Relaxed structures: ZnTe

The crystal structure of ZnTe was changed from zinc blende to wurtzite, P3121 or NiAs type. The composition was held, and the atoms and the lattice relaxed within each structure's symmetry.

ZnTe (P6422), relaxed in PBE (GPAW):
{"group": "P6_422", "cell": {"a": 4.336, "c": 9.731}, "sites": [["Te", "3c", 0, 0.5, "1/3"], ["Zn", "3d", 0, 0.5, "5/6"]]}

ZnTe (P63/mmc), unstable to distortion according to a learned potential, relaxed in PBE (GPAW):
{"group": "P6_3/mmc", "cell": {"a": 4.074, "c": 6.678}, "sites": [["Te", "2c", "1/3", "2/3", 0.25], ["Zn", "2a", 0, 0, 0]]}
